Trigonal WTiSe3Te from first principles

This crystal was built from WMoSe3Te (P-3m1; itself made from WSe2 by substitution) by replacing Mo by Ti.

VASP relaxed the cell in r2SCAN+rVV10, with PBE PAW potentials (Ti_sv, Se, Te, W_sv), a 450 eV cutoff, Gaussian smearing of 0.1 eV. A copy was also relaxed with rev-vdW-DF2 (VASP).

Computing times, on virtual CPUs of a shared Intel Xeon server
Method | k-points | One run
r2SCAN+rVV10 (VASP) | 12×12×1 | 7 min on 6 CPUs
rev-vdW-DF2 (VASP) | 12×12×1 | 3.3 min on 6 CPUs
One run is the wall time to compute the 12-atom cell from scratch, at fixed geometry with those k-points, plus any analysis of its bands, orbitals and charges, which differs between methods.

The density of states is a broadened average over interpolated bands, and can be 20% or more from the value at the Fermi level itself.

The crystal is trigonal (P-3m1). Its primitive cell in extended XYZ format, in Å:
12
Lattice="3.4542 0 0 -1.7271 2.9915 0 0 0 26.4476" pbc="T T T"
Se 0 1.994 4.821
Se 1.727 0.997 24.844
Se 0 1.994 1.603
Se 1.727 0.997 21.626
Se 0 1.994 18.453
Se 1.727 0.997 7.994
Ti 1.727 0.997 3.209
Ti 0 1.994 23.239
Te 1.727 0.997 11.441
Te 0 1.994 15.007
W 1.727 0.997 16.854
W 0 1.994 9.593

Formation energy (eV/atom): r2SCAN+rVV10 gives −0.740, rev-vdW-DF2 gives −0.648
Volume per atom (Å³): r2SCAN+rVV10 gives 22.77, rev-vdW-DF2 gives 22.41
Density of states within 0.4 eV of E_F (states/eV per atom): r2SCAN+rVV10 gives 0.28, rev-vdW-DF2 gives 0.33

It has no band gap in r2SCAN+rVV10, and the states at the Fermi level are mainly Ti d.